Relaxed structures: SbVSe4

In SbVSe4, every Se atom was replaced by S or Te. Each began in the structure of SbVSe4, and the atoms and the lattice relaxed within its symmetry.

SbVS4 (P-6m2), held on the lattice of SbVSe4, spin-polarized, relaxed in PBE+D3(BJ) (VASP):
{"group": "P-6m2", "cell": {"a": 3.465, "c": 12.85}, "sites": [["S", "2g", 0, 0, 0.1349], ["S", "2i", "2/3", "1/3", 0.3893], ["Sb", "1e", "2/3", "1/3", 0], ["V", "1b", 0, 0, 0.5]]}
